TiVMoPt (F-43m)

This crystal was built from TiVMoCo (F-43m) by replacing Co by Pt.

r2SCAN: meta-GGA DFT (our DFT code), gave the structure
PBEsol: plane-wave DFT (our DFT code), relaxed for itself

Computing times, on virtual CPUs of a shared AMD EPYC server
Method | k-points | One run
r2SCAN (our DFT code) | 10×10×10 | 24 s on 1 CPU
PBEsol (our DFT code) | 10×10×10 | 18 s on 1 CPU
SCAN (GPAW) | 10×10×10 | not given
HSE06 (our DFT code) | 8×8×8 | 66 s on 2 CPUs
RPA@r2SCAN (VASP) | n/a | not given
One run is the wall time to compute the 4-atom cell from scratch, at fixed geometry with those k-points, plus any analysis of its bands, orbitals and charges, which differs between methods. The RPA's time for a cell covers about twenty starts of its program, on the primitive cell and several k-meshes, which count as one run.

The plasma energy is the unscreened one, from the bands' slopes on the Fermi surface, which was sampled on a fine grid of its own, and not on the k-mesh. It is not the plasmon's energy, which is shifted by transitions between bands. Among metals that have been measured, Drude fits to optical data mostly come within 10% of such values for simple and noble metals. They are up to about 40% lower for transition metals and their compounds, and lower still for strongly correlated ones. Spin-orbit coupling can matter with Pt: in tests on metals with 5d elements, it lowered the plasma energy by 5% typically and 17% at most. The resistivity is only the part that phonons cause in a perfect, ordered crystal, by the Boltzmann equation with harmonic phonons and no thermal expansion. In tests, half of 74 compounds measured 1.1 to 2 times r2SCAN's value, or 1.2 to 2.1 times PBEsol's, in part from their defects. A quarter measured more, carbides often several times as much, and a few about a third less than was computed. Spin-orbit coupling is left out, and can matter with Pt: in tests with Ta, W, Re, Ir and Pt, leaving it out put the resistivity 4 to 36% low. With a mean free path under about 3 nm a real metal's resistivity begins to saturate. That is left out, and may be why PBEsol puts titanium's and vanadium's about 25% high. Vanadium's is 60% high in r2SCAN, which makes its coupling too strong.

The crystal is cubic (F-43m). Its primitive cell in extended XYZ format, in Å:
4
Lattice="0 3.0888 3.0888 3.0888 0 3.0888 3.0888 3.0888 0" pbc="T T T"
Ti 0 0 0
V 3.089 3.089 3.089
Pt 1.544 1.544 1.544
Mo 4.633 4.633 4.633

At 0 K, r2SCAN finds no imaginary vibration in a supercell of 256 atoms. The RPA's numerical error is about 5 meV per atom in a crystal with a clear gap and 15 in one without, or at times three times that, so it doesn't resolve smaller differences. In RPA@r2SCAN (VASP), at the r2SCAN geometry, this crystal's formation energy from the elements is −0.451 eV/atom.

Property | r2SCAN | PBEsol
Formation energy (eV/atom) | −0.484 | −0.453
Volume per atom (Å³) | 14.73 | 14.45
Resistivity from phonons at 300 K (mean over directions), in μΩ cm | 49.4 | 45.3
Drude plasma energy (mean over directions), in eV | 3.77 | 3.84

It has no band gap in r2SCAN, and the states at the Fermi level are mainly V d and Ti d. It has none in HSE06 either. SCAN in the program GPAW disagrees on the formation energy, giving −0.624 eV/atom. The hybrid M06-SX in the program VASP has no result, as it failed a test of convergence.